Computed properties of CaSO3 (Pnma)

This crystal was derived from CaSeO3 (Pnma) by replacing Se by S.

Method
VASP relaxed the cell in PBE, with PBE PAW potentials (O, S, Ca_sv), a 520 eV cutoff, Gaussian smearing of 0.02 eV. That geometry also served for the hybrid HSE06@PBE (GPAW) and r2SCAN (VASP). A copy was also relaxed with the machine-learned potential MACE-MPA-0.

Computing times, on virtual CPUs of a shared server
Method | k-points | One run
PBE (VASP) | 3×2×4 | not given
r2SCAN (VASP) | 3×2×4 | not given
HSE06@PBE (GPAW) | 2×1×2 | 2.6 min on 4 CPUs
MACE-MPA-0 | n/a | under 1 s on 1 CPU
One run is the wall time to compute the 20-atom cell from scratch, at fixed geometry with those k-points, plus any analysis of its bands, orbitals and charges, which differs between methods.

The formation energy's elemental references include the S8 molecule.

Structure
data_CaSO3
_symmetry_space_group_name_H-M 'Pnma'
_symmetry_Int_Tables_number 62
_cell_length_a 6.762
_cell_length_b 8.387
_cell_length_c 5.059
_cell_angle_alpha 90
_cell_angle_beta 90
_cell_angle_gamma 90
loop_
_atom_site_label
_atom_site_fract_x
_atom_site_fract_y
_atom_site_fract_z
O1 0.427 0.25 0.2156
O2 0.1798 0.6018 0.1105
Ca1 0 0 0.5
S1 0.0589 0.75 0.0223

Ca has 6 O at 2.39 to 2.47 Å; S has 3 O at 1.55 Å.

Properties
Property | Method and value
Band gap (eV) | PBE gives 4.39, HSE06@PBE gives 6.03, r2SCAN gives 4.85
Formation energy (eV/atom) | PBE gives −2.134, MACE-MPA-0 gives −2.286
Volume per atom (Å³) | PBE gives 14.34, MACE-MPA-0 gives 14.29
Bulk modulus (GPa) | MACE-MPA-0 gives 62
Harmonic-mean electron mass (m_e) | PBE gives 1.348
Harmonic-mean hole mass (m_e) | PBE gives 2.60

In PBE the gap is indirect; the valence edge is mainly O p and S p.

Stability
At 0 K, MACE-MPA-0 finds no imaginary vibration in a supercell of 80 atoms.